La3YMn2O8 (P4mm)

The starting structure is that of La3NdCu2O8 (P4mm), with Cu replaced by Mn, and Nd replaced by Y.

Method
VASP relaxed the atoms and the lattice in PBE+U, with PBE PAW potentials (O, Mn_pv, Y_sv, La), a 520 eV cutoff, Gaussian smearing of 0.05 eV, U = 3.9 eV on Mn d and 4×4×2 k-points along the computed cell's own vectors. r2SCAN was run once at that geometry, with no U, from the same starting spins. The spins are collinear and spin–orbit coupling is left out, so no moment has an orbital part. An atom's moment is the part within a sphere round it, so the atoms' moments needn't add up to the cell's. In a test, such moments on V to Ni lay typically 0.2 to 0.4 μB from measured ordered moments. In a test, a search of spin orders like the one below ended with antiparallel spins for three in four known antiferromagnets, and with parallel ones for seven in eight ferromagnets.

Computing times, on virtual CPUs of a shared Intel Xeon server
Method | k-points | Work | Runs | Total CPU time
PBE+U (VASP) | 4×4×2 | 1 cell of 28 atoms, relaxed | 8 | 7 h
r2SCAN (VASP) | 4×4×2 | 1 cell of 28 atoms, fixed geometry | 1 | 2.2 h
A total includes any relaxation, mostly from another method's geometry, and further runs for band edges, spin states, other properties or references, whose cells and meshes can differ.

A machine-learned potential finds that the relaxed structure, once disturbed, distorts and gains about 20 meV per atom or more. The PBE+U formation energy is against the pure elements, each relaxed by the same method but with no U on Mn. It includes the fitted corrections of Wang et al. (2021) that the Materials Project uses: −0.687 eV for each O and −1.668 eV for each Mn. In a test on known compounds, such values lay typically 0.05 eV per atom from measured enthalpies, and over 0.18 in one case of ten. It doesn't show whether the crystal is stable against other compounds.

Results
Net spin moment of the 28-atom cell: PBE+U gives 0.00 μB, r2SCAN gives 0.00 μB
Formation energy: PBE+U gives −3.245 eV/atom
Volume: PBE+U gives 14.71 Å³ per atom

In PBE+U the state given has antiparallel spins that cancel, and a gap at the computed k-points. Its spins started with sizes of 5 μB on Mn. The cell was doubled to hold this order. The crystal was first relaxed from a start with parallel spins, and two other patterns of signs were then tried at that geometry. The lower lay 28 meV per atom of Mn below the first state, so it was relaxed in its turn and is the one given. The first had parallel spins, with a net moment of 19.91 μB for this cell. An order that wasn't tried may lie lower. The relaxation kept the symmetry of the atoms and their starting spins. Any distortions of under 0.02 Å were then averaged out.

Structure
The crystal is tetragonal (P4mm). Its 28-atom cell in POSCAR format:
La3YMn2O8
1.0
-4.1102 -4.1102 0
-4.1102 4.1102 0
0 0 -12.1871
O Mn Y La
16 4 2 6
Direct
0.75 0.75 0.7599
0.75 0.25 0.2492
0.75 0.25 0.7599
0.75 0.75 0.2492
0.75 0.75 0.9943
0.75 0.25 0.5058
0.75 0.75 0.5058
0.75 0.25 0.9943
0.25 0.25 0.7599
0.25 0.75 0.2492
0.25 0.75 0.7599
0.25 0.25 0.2492
0.25 0.25 0.9943
0.25 0.75 0.5058
0.25 0.25 0.5058
0.25 0.75 0.9943
0 0 0.9837
0.5 0 0.5014
0.5 0.5 0.9837
0 0.5 0.5014
0.5 0 0.8484
0 0.5 0.8484
0 0 0.3496
0 0 0.6546
0.5 0 0.1439
0.5 0.5 0.3496
0.5 0.5 0.6546
0 0.5 0.1439

Spin moments in μB, in the same order of atoms:
PBE+U: 0.00 0.00 0.00 0.00 0.00 0.00 0.00 0.00 0.00 0.00 0.00 0.00 0.00 0.00 0.00 0.00 4.47 4.46 −4.47 −4.46 0.00 0.00 0.00 0.00 0.00 0.00 0.00 0.00
r2SCAN: 0.00 0.00 0.00 0.00 0.00 0.00 0.00 0.00 0.00 0.00 0.00 0.00 0.00 0.00 0.00 0.00 4.33 4.32 −4.33 −4.32 0.00 0.00 0.00 0.00 0.00 0.00 0.00 0.00